Relaxed structures from a DFT study of F on As's site in AlAs (F-43m)

They can include metastable forms and reference structures, such as a clean host or a free molecule. Learned potentials proposed many of the starting structures, and made any amorphous part.

A periodic cell (Al27As26F, charge -3, net moment 1 μB), relaxed in HSE06:
54
Lattice="-8.5181 0 8.5181 0 8.5181 8.5181 -8.5181 8.5181 0" pbc="T T T"
F -8.491 10.012 1.89
Al -2.871 5.72 2.849
Al -8.497 5.776 2.835
Al -5.672 2.85 2.854
Al -0.303 2.858 2.94
As -7.005 7.265 4.12
As -4.295 4.31 4.298
As -10.1 9.928 4.423
Al -8.48 8.487 5.64
Al -5.787 5.753 5.687
Al -8.469 2.856 5.761
Al -2.966 2.869 5.819
As -9.874 7.035 7.066
As -4.227 7.089 7.097
As -7.09 9.931 7.1
As -9.946 12.808 7.13
As -6.957 4.158 7.196
As -12.825 9.854 7.157
Al -8.443 5.601 8.476
Al -11.309 8.449 8.479
Al -5.653 8.494 8.515
Al -8.511 11.364 8.527
Al -11.335 14.237 8.625
Al -16.526 8.963 8.768
Al -14.505 10.7 8.813
As -12.833 12.644 9.827
As -9.999 4.308 9.909
As -12.751 7.085 9.894
As -7.087 7.072 9.941
As -9.93 9.919 9.932
As -4.246 9.938 9.947
As -7.079 12.805 9.936
As -9.807 15.752 9.87
Al -14.247 8.847 10.892
Al -14.164 14.074 11.279
Al -11.329 16.978 11.345
Al -8.502 8.508 11.371
Al -11.382 11.372 11.355
As -12.744 9.856 12.731
As -15.642 12.661 12.697
As -9.861 12.757 12.749
As -12.78 15.532 12.725
As -9.924 7.094 12.805
As -7.069 9.923 12.802
Al -14.152 11.276 14.131
Al -11.319 14.142 14.154
Al -16.986 14.158 14.189
Al -14.174 16.939 14.194
Al -11.314 8.575 14.256
As -12.772 12.737 15.571
As -15.641 15.611 15.615
As -9.815 9.886 15.689
Al -11.329 11.312 16.978
Al -14.175 14.204 16.974

A periodic cell (Al27As26F, charge -2, net moment 2 μB), relaxed in HSE06:
54
Lattice="-8.5181 0 8.5181 0 8.5181 8.5181 -8.5181 8.5181 0" pbc="T T T"
F -8.459 10.17 1.731
Al -5.665 2.843 2.849
Al -0.317 2.904 2.917
Al -8.495 5.72 2.861
As -7.015 7.197 4.157
As -4.283 4.299 4.291
As -10.051 9.918 4.382
Al -8.469 8.48 5.643
Al -5.742 5.711 5.713
Al -8.477 2.814 5.764
Al -2.904 2.877 5.771
As -9.871 7.032 7.056
As -4.222 7.098 7.103
As -12.77 9.872 7.111
As -7.085 9.927 7.093
As -9.92 12.808 7.123
As -6.987 4.138 7.216
Al -8.463 5.613 8.501
Al -11.287 8.461 8.467
Al -5.652 8.502 8.517
Al -8.495 11.359 8.525
Al -11.311 14.24 8.589
Al -14.326 10.881 8.762
Al -16.542 8.842 8.897
As -10.049 4.353 9.914
As -12.763 7.103 9.856
As -7.081 7.075 9.937
As -9.917 9.919 9.928
As -4.239 9.935 9.947
As -12.787 12.68 9.868
As -7.07 12.797 9.935
As -9.814 15.714 9.925
Al -14.342 8.733 10.854
Al -14.178 14.095 11.299
Al -11.417 5.763 11.381
Al -8.493 8.509 11.367
Al -11.37 11.335 11.368
Al -11.34 16.983 11.354
As -12.807 9.831 12.673
As -15.655 12.689 12.706
As -12.773 15.532 12.737
As -9.926 7.115 12.805
As -7.062 9.922 12.797
As -9.871 12.723 12.772
Al -14.169 11.271 14.109
Al -11.319 8.587 14.242
Al -11.322 14.13 14.161
Al -16.988 14.198 14.201
Al -14.163 16.954 14.188
As -12.771 12.709 15.557
As -15.614 15.639 15.64
As -9.785 9.854 15.734
Al -11.321 11.308 16.985
Al -14.167 14.178 16.963

A periodic cell (Al27As26F, charge +2), relaxed in DD-RSH-CAM:
54
Lattice="-8.5181 0 8.5181 0 8.5181 8.5181 -8.5181 8.5181 0" pbc="T T T"
Al -8.369 8.405 0.146
Al -5.815 8.404 2.699
Al -5.675 2.851 2.839
Al -0.332 3.232 3.17
As -7.166 7.096 4.233
As -4.262 4.285 4.252
As -9.949 9.919 4.274
Al -5.662 5.742 5.638
Al -2.836 2.886 5.678
Al -8.499 8.529 5.712
Al -5.67 11.306 5.667
As -7.152 4.329 7.046
As -9.955 7.11 7.08
As -4.251 7.128 7.092
As -12.758 9.919 7.081
As -7.098 9.954 7.109
As -9.929 12.804 7.104
Al -5.345 3.231 8.181
Al -2.799 5.74 8.504
Al -8.504 5.759 8.526
Al -11.321 8.53 8.534
Al -5.666 8.541 8.509
Al -2.822 11.305 8.51
Al -8.515 11.37 8.518
Al -5.648 14.112 8.489
As -9.985 4.329 9.878
As -12.799 7.096 9.866
As -7.096 7.158 9.936
F -15.613 9.029 9.937
As -9.924 9.954 9.936
As -4.265 9.955 9.938
As -7.095 12.772 9.937
As -12.729 12.842 9.993
As -9.911 15.613 10.006
Al -5.689 5.757 11.346
Al -2.87 8.53 11.341
Al -11.393 5.742 11.371
Al -8.523 8.54 11.367
Al -11.367 11.305 11.363
Al -8.543 14.112 11.385
As -12.89 9.884 12.661
As -9.941 7.129 12.783
As -7.094 9.956 12.767
As -9.963 12.716 12.804
As -15.559 12.842 12.824
As -12.758 15.628 12.792
Al -8.528 5.74 14.234
Al -11.354 8.543 14.198
Al -5.692 8.529 14.162
Al -8.523 11.305 14.21
Al -11.356 14.172 14.194
As -12.746 12.717 15.589
As -15.545 15.613 15.64
As -9.818 9.878 15.733

A periodic cell (Al27As26F, charge +1, net moment 1 μB), relaxed in DD-RSH-CAM:
54
Lattice="-8.5181 0 8.5181 0 8.5181 8.5181 -8.5181 8.5181 0" pbc="T T T"
Al -8.365 8.418 0.151
Al -5.818 8.413 2.696
Al -2.837 0.032 2.838
Al -5.673 2.852 2.84
As -7.148 7.093 4.246
As -9.908 9.976 4.232
As -4.261 4.283 4.255
Al -5.678 0.032 5.677
Al -8.519 2.81 5.711
Al -2.836 2.88 5.679
Al -11.355 5.678 5.677
Al -5.66 5.725 5.66
Al -8.513 8.549 5.679
As -7.139 4.333 7.065
As -9.957 7.143 7.075
As -4.258 7.14 7.097
As -12.801 9.976 7.124
As -7.097 9.963 7.092
As -9.93 12.802 7.103
Al -5.599 3.052 8.435
Al -11.32 2.81 8.512
Al -2.817 5.727 8.5
Al -8.523 5.756 8.51
Al -11.354 8.55 8.519
Al -5.675 8.553 8.517
Al -8.516 11.37 8.516
Al -5.645 14.129 8.486
As -9.967 4.332 9.894
As -12.786 7.094 9.883
As -7.097 7.147 9.937
F -15.609 8.918 9.942
As -9.941 9.964 9.936
As -4.25 9.963 9.937
As -7.094 12.781 9.937
As -12.746 12.85 9.976
As -9.921 15.614 9.992
Al -8.596 3.052 11.435
Al -11.374 5.724 11.373
Al -5.67 5.756 11.363
Al -8.517 8.553 11.358
Al -11.389 11.329 11.359
Al -8.544 14.128 11.387
As -12.884 9.88 12.667
As -9.936 7.139 12.775
As -7.094 9.963 12.78
As -9.967 12.725 12.807
As -15.574 12.849 12.806
As -12.755 15.66 12.797
Al -8.532 5.726 14.215
Al -11.354 8.548 14.196
Al -14.191 11.33 14.163
As -12.743 12.725 15.584
As -15.561 15.614 15.63
As -9.825 9.876 15.725

A periodic cell (Al27As26F), relaxed in DD-RSH-CAM:
54
Lattice="-8.5181 0 8.5181 0 8.5181 8.5181 -8.5181 8.5181 0" pbc="T T T"
Al -8.401 8.332 0.133
Al -5.809 8.323 2.725
Al -5.679 2.837 2.855
Al -2.829 5.677 2.864
Al -11.307 8.588 2.866
As -9.794 10.076 4.113
As -4.261 4.261 4.274
As -7.153 7.047 4.291
Al -8.545 8.586 5.626
Al -8.521 2.831 5.748
Al -11.367 5.699 5.685
Al -5.671 5.676 5.706
Al -0.025 5.681 5.668
Al -14.189 8.587 5.746
Al -11.363 11.342 5.687
As -7.139 4.324 7.13
As -4.267 7.133 7.104
As -9.992 7.209 7.06
As -7.106 9.962 7.081
As -9.952 12.782 7.1
As -12.938 10.076 7.256
Al -11.304 2.83 8.531
Al -2.865 5.681 8.509
Al -8.57 5.79 8.483
Al -11.427 8.586 8.507
Al -5.687 8.557 8.523
Al -8.535 11.356 8.518
Al -5.651 14.114 8.491
Al -6.009 2.943 8.84
As -9.922 4.322 9.915
As -12.763 7.047 9.898
As -7.109 7.15 9.943
As -9.972 9.961 9.945
As -4.245 9.961 9.943
As -7.107 12.763 9.945
F -15.615 8.68 9.955
As -12.816 12.843 9.973
As -9.965 15.57 9.996
Al -8.21 2.943 11.042
Al -5.647 5.793 11.406
Al -8.529 8.557 11.365
Al -11.431 11.35 11.355
Al -8.56 14.114 11.402
As -12.905 9.866 12.665
As -9.949 7.134 12.785
As -7.11 9.961 12.807
As -9.991 12.717 12.825
As -15.599 12.843 12.755
As -12.742 15.728 12.828
Al -14.216 11.351 14.139
Al -11.369 8.549 14.202
As -12.745 12.715 15.58
As -15.577 15.569 15.605
As -9.832 9.861 15.738

A periodic cell (Al27As26F, charge -1, net moment 1 μB), relaxed in DD-RSH-CAM:
54
Lattice="-8.5181 0 8.5181 0 8.5181 8.5181 -8.5181 8.5181 0" pbc="T T T"
F -8.434 10.047 1.715
Al -5.668 2.835 2.849
Al -8.475 5.754 2.822
Al -0.286 2.821 2.88
Al -2.866 5.72 2.872
As -6.997 7.228 4.14
As -4.276 4.279 4.286
As -10.058 9.903 4.373
Al -8.467 8.5 5.643
Al -8.469 2.864 5.713
Al -5.719 5.697 5.696
Al -2.792 8.521 5.731
Al -8.481 14.187 5.705
Al -11.421 11.384 5.772
As -9.852 7.032 7.057
As -4.236 7.081 7.112
As -12.759 9.846 7.118
As -7.08 9.926 7.1
As -9.921 12.784 7.13
As -6.977 4.126 7.206
Al -8.45 5.603 8.494
Al -14.186 5.696 8.489
Al -11.269 8.451 8.479
Al -5.662 8.495 8.526
Al -8.491 11.347 8.533
Al -11.344 14.185 8.573
Al -16.766 8.924 8.687
Al -14.376 10.776 8.735
As -10.011 4.32 9.915
As -12.743 7.105 9.904
As -7.082 7.062 9.941
As -9.91 9.915 9.938
As -4.247 9.934 9.942
As -12.84 12.612 9.863
As -7.07 12.793 9.938
As -9.828 15.717 9.877
Al -14.127 8.779 11.093
Al -14.191 14.072 11.3
Al -11.348 16.982 11.342
Al -8.485 8.502 11.368
Al -11.327 11.371 11.36
As -15.672 12.676 12.711
As -9.86 12.791 12.749
As -12.786 15.528 12.719
As -9.909 7.096 12.804
As -12.706 9.922 12.787
As -7.068 9.923 12.797
Al -14.186 11.317 14.156
Al -11.323 14.165 14.159
Al -14.162 16.963 14.181
As -9.885 9.961 15.646
As -12.793 12.781 15.571
As -15.631 15.681 15.671
Al -11.377 11.36 17.001

A periodic cell (Al27As26F, charge -2), relaxed in DD-RSH-CAM:
54
Lattice="-8.5181 0 8.5181 0 8.5181 8.5181 -8.5181 8.5181 0" pbc="T T T"
F -8.376 10.012 1.903
Al -8.472 5.809 2.805
Al -5.677 2.841 2.851
Al -0.293 2.825 2.935
Al -2.863 5.694 2.857
As -6.976 7.288 4.107
As -4.295 4.292 4.297
As -10.103 9.923 4.417
Al -8.473 8.505 5.63
Al -8.464 2.896 5.72
Al -5.769 5.725 5.686
Al -2.792 8.512 5.733
Al -8.482 14.148 5.685
Al -2.963 2.864 5.816
As -9.848 7.033 7.062
As -4.241 7.074 7.107
As -12.803 9.826 7.149
As -7.086 9.931 7.102
As -9.947 12.789 7.135
As -6.942 4.12 7.209
Al -8.43 5.587 8.469
Al -14.182 5.699 8.483
Al -11.286 8.436 8.481
Al -5.662 8.492 8.521
Al -8.506 11.353 8.534
Al -8.15 0.481 8.569
Al -11.352 14.2 8.608
Al -14.483 10.536 8.824
As -12.865 12.598 9.828
As -9.804 15.767 9.833
As -9.982 4.298 9.914
As -12.745 7.09 9.921
As -7.087 7.061 9.94
As -9.927 9.916 9.939
As -4.25 9.938 9.941
As -7.079 12.803 9.936
Al -14.074 8.897 11.04
Al -14.171 14.063 11.28
Al -11.326 16.99 11.331
Al -8.494 8.502 11.368
Al -11.343 11.404 11.351
As -15.651 12.666 12.709
As -9.843 12.814 12.726
As -12.775 15.531 12.702
As -9.913 7.076 12.798
As -12.667 9.931 12.812
As -7.073 9.923 12.803
Al -11.312 14.17 14.149
Al -14.165 11.313 14.166
Al -14.166 16.94 14.177
As -9.899 9.965 15.613
As -12.778 12.786 15.577
As -15.645 15.624 15.623
Al -11.365 11.353 16.996

A periodic cell (Al27As26F, charge -4), relaxed in DD-RSH-CAM:
54
Lattice="-8.5181 0 8.5181 0 8.5181 8.5181 -8.5181 8.5181 0" pbc="T T T"
F -8.842 9.828 1.763
Al -8.508 5.73 2.836
Al -2.815 5.653 2.85
Al -5.631 2.825 2.857
Al -11.233 8.521 2.896
As -7.055 7.233 4.149
As -4.252 4.268 4.309
As -9.952 10.061 4.321
Al -5.739 5.744 5.641
Al -8.55 8.553 5.619
Al -8.461 2.868 5.74
Al -11.323 5.66 5.663
Al -14.176 8.441 5.748
Al -8.481 14.125 5.686
Al -11.446 11.284 5.818
As -6.976 4.232 7.141
As -9.9 7.095 7.084
As -4.219 7.09 7.093
As -7.072 9.925 7.096
As -9.954 12.766 7.138
As -12.929 9.924 7.286
Al -11.265 2.828 8.488
Al -8.471 5.64 8.467
Al -11.371 8.468 8.515
Al -5.629 8.508 8.527
Al -8.5 11.342 8.529
Al -11.344 14.186 8.604
Al -16.615 8.914 8.78
Al -14.765 10.876 8.928
As -12.855 12.664 9.849
As -9.883 4.279 9.935
As -7.059 7.075 9.946
As -9.929 9.912 9.95
As -9.844 15.675 9.88
As -12.764 7.066 9.966
As -4.188 9.932 9.951
As -7.067 12.771 9.953
Al -8.042 2.808 10.772
Al -14.356 8.81 10.971
Al -8.485 8.496 11.376
Al -11.392 11.375 11.351
Al -14.141 14.105 11.357
As -12.772 9.867 12.724
As -15.649 12.691 12.708
As -9.915 7.082 12.808
As -7.054 9.918 12.808
As -9.891 12.758 12.766
As -12.751 15.603 12.762
Al -14.163 11.321 14.129
Al -11.318 8.573 14.227
As -12.747 12.739 15.592
As -15.662 15.584 15.644
As -9.818 9.896 15.653
Al -14.166 14.193 17

A periodic cell (Al27As26F, charge -3, net moment 1 μB), relaxed in DD-RSH-CAM:
54
Lattice="-8.5181 0 8.5181 0 8.5181 8.5181 -8.5181 8.5181 0" pbc="T T T"
F -8.49 10.013 1.886
Al -2.87 5.72 2.848
Al -8.496 5.776 2.835
Al -0.297 2.847 2.929
Al -5.672 2.85 2.854
As -7.002 7.267 4.118
As -4.296 4.312 4.298
As -10.098 9.928 4.421
Al -8.478 8.486 5.639
Al -5.788 5.753 5.687
Al -8.468 2.856 5.761
Al -2.966 2.87 5.819
As -9.873 7.035 7.066
As -4.226 7.088 7.095
As -7.089 9.931 7.101
As -9.946 12.81 7.129
As -6.953 4.155 7.199
As -12.828 9.855 7.159
Al -8.441 5.599 8.476
Al -11.309 8.448 8.478
Al -5.652 8.493 8.514
Al -8.511 11.364 8.527
Al -11.334 14.237 8.625
Al -16.532 8.968 8.778
Al -14.505 10.706 8.815
As -12.835 12.642 9.824
As -9.998 4.306 9.908
As -12.754 7.088 9.896
As -7.087 7.072 9.941
As -9.931 9.919 9.932
As -4.245 9.938 9.947
As -7.08 12.806 9.936
As -9.804 15.755 9.868
Al -14.249 8.849 10.897
Al -14.165 14.072 11.278
Al -11.329 16.977 11.344
Al -8.502 8.508 11.372
Al -11.383 11.372 11.356
As -12.744 9.854 12.73
As -15.644 12.657 12.693
As -9.86 12.757 12.749
As -12.781 15.531 12.724
As -9.924 7.093 12.807
As -7.069 9.924 12.802
Al -14.152 11.275 14.13
Al -11.32 14.142 14.155
Al -16.983 14.158 14.189
Al -14.175 16.938 14.195
Al -11.312 8.574 14.257
As -12.774 12.738 15.571
As -15.647 15.62 15.622
As -9.812 9.883 15.691
Al -11.329 11.311 16.976
Al -14.177 14.206 16.974

A periodic cell (Al27As26F, charge -2, net moment 2 μB), relaxed in DD-RSH-CAM:
54
Lattice="-8.5181 0 8.5181 0 8.5181 8.5181 -8.5181 8.5181 0" pbc="T T T"
F -8.458 10.168 1.728
Al -5.665 2.843 2.849
Al -0.31 2.892 2.905
Al -8.496 5.72 2.861
As -7.013 7.199 4.155
As -4.284 4.3 4.29
As -10.049 9.917 4.38
Al -8.468 8.479 5.643
Al -5.743 5.711 5.713
Al -8.476 2.814 5.765
Al -2.904 2.878 5.77
As -9.87 7.032 7.056
As -4.222 7.098 7.102
As -12.773 9.874 7.113
As -7.084 9.928 7.093
As -9.919 12.809 7.123
As -6.984 4.136 7.217
Al -8.462 5.612 8.501
Al -11.287 8.461 8.466
Al -5.652 8.502 8.517
Al -8.495 11.359 8.525
Al -11.31 14.241 8.589
Al -14.327 10.885 8.765
Al -16.547 8.849 8.905
As -10.048 4.35 9.913
As -12.765 7.106 9.858
As -7.081 7.076 9.937
As -9.918 9.919 9.928
As -4.239 9.935 9.947
As -12.787 12.68 9.866
As -7.07 12.798 9.935
As -9.812 15.717 9.924
Al -14.343 8.734 10.859
Al -14.179 14.093 11.298
Al -11.416 5.762 11.38
Al -8.493 8.509 11.367
Al -11.37 11.335 11.369
Al -11.341 16.982 11.354
As -12.807 9.828 12.672
As -15.656 12.685 12.702
As -12.776 15.531 12.737
As -9.926 7.115 12.807
As -7.062 9.923 12.797
As -9.871 12.723 12.772
Al -14.169 11.271 14.108
Al -11.318 8.587 14.243
Al -11.322 14.13 14.161
Al -16.985 14.198 14.201
Al -14.165 16.953 14.189
As -12.773 12.71 15.557
As -15.62 15.647 15.646
As -9.783 9.852 15.736
Al -11.321 11.307 16.983
Al -14.169 14.179 16.963
